Relaxed structures: ZrCu5

In ZrCu5, one Zr atom in 4 was replaced by Sc, Ti or Hf. All runs used one cell of 24 atoms, in which the atoms and the lattice relaxed.

ZrCu5 (F-43m), relaxed in PBEsol (VASP):
{"group": "F-43m", "cell": {"a": 6.796}, "sites": [["Cu", "4d", 0.25, 0.25, 0.75], ["Cu", "16e", 0.1242, 0.1242, 0.3758], ["Zr", "4a", 0, 0, 0]]}

Sc substituting for Zr in ZrCu5 (F-43m), 1 in 4, relaxed in PBEsol (VASP):
{"group": "P-43m", "cell": {"a": 6.793}, "sites": [["Cu", "4e", 0.2512, 0.2512, 0.7488], ["Cu", "4e", 0.3757, 0.3757, 0.3757], ["Cu", "12i", 0.1241, 0.1241, 0.3756], ["Sc", "1a", 0, 0, 0], ["Zr", "3c", 0, 0.5, 0.5]]}

Ti substituting for Zr in ZrCu5 (F-43m), 1 in 4, relaxed in PBEsol (VASP):
{"group": "P-43m", "cell": {"a": 6.765}, "sites": [["Cu", "4e", 0.2467, 0.2467, 0.7533], ["Cu", "4e", 0.3754, 0.3754, 0.3754], ["Cu", "12i", 0.1226, 0.1226, 0.3723], ["Ti", "1a", 0, 0, 0], ["Zr", "3c", 0, 0.5, 0.5]]}

Hf substituting for Zr in ZrCu5 (F-43m), 1 in 4, relaxed in PBEsol (VASP):
{"group": "P-43m", "cell": {"a": 6.789}, "sites": [["Cu", "4e", 0.2489, 0.2489, 0.7511], ["Cu", "4e", 0.3757, 0.3757, 0.3757], ["Cu", "12i", 0.1236, 0.1236, 0.3745], ["Hf", "1a", 0, 0, 0], ["Zr", "3c", 0, 0.5, 0.5]]}
